Relaxed structures: ZrMoSe4

Superlattices of ZrMoSe4 and ZrWSe4 were built with (100) interfaces. Each has n planes of Mo and then n of W, and n was varied. Indices refer to the conventional cell of the ordered crystal (Cm). On the hexagonal axes of the simpler crystal in which Zr and Mo aren't told apart, (100) is of the type {0001}. Each stands free: its atoms and lattice relaxed, so the two kinds of layer share one in-plane lattice. The two pure crystals are given unstrained, in the same structure.

Zr2MoWSe8 (Pm), 1 + 1 superlattice, relaxed in rVV10:
{"group": "Pm", "cell": {"a": 6.177, "b": 3.515, "c": 13.037, "beta": 100.09}, "sites": [["Mo", "1b", 0.6589, 0.5, 0.4993], ["Se", "1a", 0.2934, 0, 0.8625], ["Se", "1a", 0.397, 0, 0.1372], ["Se", "1a", 0.7713, 0, 0.3722], ["Se", "1a", 0.8653, 0, 0.6281], ["Se", "1b", 0.2917, 0.5, 0.3636], ["Se", "1b", 0.3942, 0.5, 0.6361], ["Se", "1b", 0.7745, 0.5, 0.8727], ["Se", "1b", 0.8678, 0.5, 0.1274], ["W", "1a", 0.655, 0, 0.9993], ["Zr", "1a", 0.1788, 0, 0.4998], ["Zr", "1b", 0.1847, 0.5, 0.9999]]}

Zr2MoWSe8 (Pm), 2 + 2 superlattice, relaxed in r2SCAN+D3(BJ):
{"group": "Pm", "cell": {"a": 6.094, "b": 3.464, "c": 25.573, "beta": 93.6}, "sites": [["Mo", "1a", 0.1567, 0, 0.501], ["Mo", "1b", 0.4056, 0.5, 0.7497], ["Se", "1a", 0.0542, 0, 0.1877], ["Se", "1a", 0.0884, 0, 0.3132], ["Se", "1a", 0.3288, 0, 0.9317], ["Se", "1a", 0.3631, 0, 0.0676], ["Se", "1a", 0.5499, 0, 0.6865], ["Se", "1a", 0.584, 0, 0.8124], ["Se", "1a", 0.8271, 0, 0.433], ["Se", "1a", 0.8605, 0, 0.5682], ["Se", "1b", 0.0761, 0.5, 0.682], ["Se", "1b", 0.11, 0.5, 0.8172], ["Se", "1b", 0.3006, 0.5, 0.4375], ["Se", "1b", 0.335, 0.5, 0.5635], ["Se", "1b", 0.5801, 0.5, 0.1826], ["Se", "1b", 0.6141, 0.5, 0.3185], ["Se", "1b", 0.8031, 0.5, 0.9367], ["Se", "1b", 0.8371, 0.5, 0.0623], ["W", "1a", 0.6538, 0, 0.9998], ["W", "1b", 0.9051, 0.5, 0.2508], ["Zr", "1a", 0.4366, 0, 0.2505], ["Zr", "1a", 0.9307, 0, 0.7496], ["Zr", "1b", 0.1855, 0.5, 0.9996], ["Zr", "1b", 0.6813, 0.5, 0.5005]]}

Zr2MoWSe8 (Pm), 2 + 2 superlattice, relaxed in rVV10:
{"group": "Pm", "cell": {"a": 6.181, "b": 3.517, "c": 25.66, "beta": 93.6}, "sites": [["Mo", "1a", 0.1597, 0, 0.501], ["Mo", "1b", 0.4093, 0.5, 0.7499], ["Se", "1a", 0.0539, 0, 0.1866], ["Se", "1a", 0.0882, 0, 0.3142], ["Se", "1a", 0.3281, 0, 0.9309], ["Se", "1a", 0.3621, 0, 0.0684], ["Se", "1a", 0.5514, 0, 0.6854], ["Se", "1a", 0.5854, 0, 0.8136], ["Se", "1a", 0.8267, 0, 0.4324], ["Se", "1a", 0.8598, 0, 0.5686], ["Se", "1b", 0.0766, 0.5, 0.6815], ["Se", "1b", 0.1099, 0.5, 0.8178], ["Se", "1b", 0.3011, 0.5, 0.4363], ["Se", "1b", 0.3355, 0.5, 0.5646], ["Se", "1b", 0.5783, 0.5, 0.1817], ["Se", "1b", 0.6121, 0.5, 0.3192], ["Se", "1b", 0.8039, 0.5, 0.9358], ["Se", "1b", 0.838, 0.5, 0.0633], ["W", "1a", 0.6551, 0, 0.9999], ["W", "1b", 0.9053, 0.5, 0.2509], ["Zr", "1a", 0.4348, 0, 0.2504], ["Zr", "1a", 0.929, 0, 0.7496], ["Zr", "1b", 0.1847, 0.5, 0.9997], ["Zr", "1b", 0.6785, 0.5, 0.5004]]}

ZrWSe4 (Cm), relaxed in rVV10:
{"group": "Cm", "cell": {"a": 13.114, "b": 3.507, "c": 6.173, "beta": 100.13}, "sites": [["Se", "2a", 0.1267, 0.5, 0.2269], ["Se", "2a", 0.137, 0, 0.7078], ["Se", "2a", 0.3634, 0.5, 0.604], ["Se", "2a", 0.3731, 0, 0.1328], ["W", "2a", 0.0006, 0, 0.3459], ["Zr", "2a", 0.0002, 0.5, 0.8163]]}
